Relaxed structures: CaIrGaSn

Films of CaIrGaSn were cut with (010) or (110) faces. Each has the bulk's composition, and bare surfaces. Indices refer to the conventional cell of the ordered crystal (Cmc21). The in-plane lattice was held at the bulk's, and all atoms relaxed.

The (010) surface of CaIrGaSn (Cmc21), 10.5 Å film, relaxed in r2SCAN:
16
Lattice="7.2888 0 0 0 4.2681 0 0 0 21.9685" pbc="T T F"
Ca 0.016 0 6.597
Sn 4.914 2.134 7.024
Ga 2.107 2.134 7.562
Ir 3.463 0 7.952
Ir 7.101 2.134 8.753
Ga 5.7 0 9.265
Sn 1.352 0 9.614
Ca 3.717 2.134 10.25
Ca 0.072 2.134 11.719
Sn 4.996 0 12.354
Ga 2.056 0 12.703
Ir 3.456 2.134 13.216
Ir 7.108 0 14.016
Ga 5.751 2.134 14.407
Sn 1.27 2.134 14.945
Ca 3.661 0 15.371

The (010) surface of CaIrGaSn (Cmc21), 10.5 Å film, relaxed in PBEsol:
16
Lattice="7.2382 0 0 0 4.2534 0 0 0 21.9685" pbc="T T F"
Ca 0.018 0 6.661
Sn 4.886 2.127 7.058
Ga 2.086 2.127 7.582
Ir 3.44 0 7.972
Ir 7.053 2.127 8.782
Ga 5.656 0 9.308
Sn 1.349 0 9.654
Ca 3.685 2.127 10.247
Ca 0.066 2.127 11.721
Sn 4.968 0 12.315
Ga 2.037 0 12.661
Ir 3.434 2.127 13.187
Ir 7.059 0 13.996
Ga 5.705 2.127 14.386
Sn 1.267 2.127 14.91
Ca 3.637 0 15.308

The (110) surface of CaIrGaSn (Cmc21), 11.8 Å film, relaxed in r2SCAN:
24
Lattice="7.2888 0 0 0 5.72 0 0 0 23.7643" pbc="T T F"
Sn 4.888 0.808 6.431
Ga 2.101 1.138 6.762
Ir 7.111 1.94 7.254
Ca 3.743 3.601 7.522
Ca 0.005 4.822 8.025
Ir 3.463 0.459 8.838
Ga 5.695 1.721 9.3
Sn 1.347 2.033 9.422
Sn 5.003 4.613 10.433
Ga 2.061 4.853 10.552
Ir 7.146 0.398 11.028
Ca 3.636 1.792 11.592
Ca 7.28 3.165 12.172
Ir 3.501 4.559 12.736
Ga 5.705 0.104 13.212
Sn 1.358 0.344 13.331
Sn 4.991 2.924 14.342
Ga 2.051 3.237 14.464
Ir 7.108 4.498 14.926
Ca 3.649 0.135 15.739
Ca 0.099 1.356 16.242
Ir 3.466 3.017 16.51
Ga 5.745 3.819 17.002
Sn 1.244 4.149 17.333

The (110) surface of CaIrGaSn (Cmc21), 11.8 Å film, relaxed in PBEsol:
24
Lattice="7.2382 0 0 0 5.6511 0 0 0 23.7643" pbc="T T F"
Sn 4.863 0.791 6.447
Ga 2.078 1.137 6.762
Ir 7.055 1.949 7.273
Ca 3.721 3.562 7.543
Ca 0.008 4.797 8.058
Ir 3.439 0.467 8.845
Ga 5.651 1.729 9.323
Sn 1.341 2.044 9.441
Sn 4.971 4.542 10.431
Ga 2.044 4.785 10.554
Ir 7.097 0.403 11.034
Ca 3.609 1.757 11.588
Ca 7.228 3.141 12.176
Ir 3.478 4.494 12.73
Ga 5.663 0.112 13.21
Sn 1.352 0.355 13.333
Sn 4.96 2.854 14.324
Ga 2.032 3.169 14.441
Ir 7.059 4.431 14.919
Ca 3.627 0.1 15.706
Ca 0.102 1.335 16.221
Ir 3.436 2.948 16.491
Ga 5.697 3.761 17.002
Sn 1.244 4.106 17.317
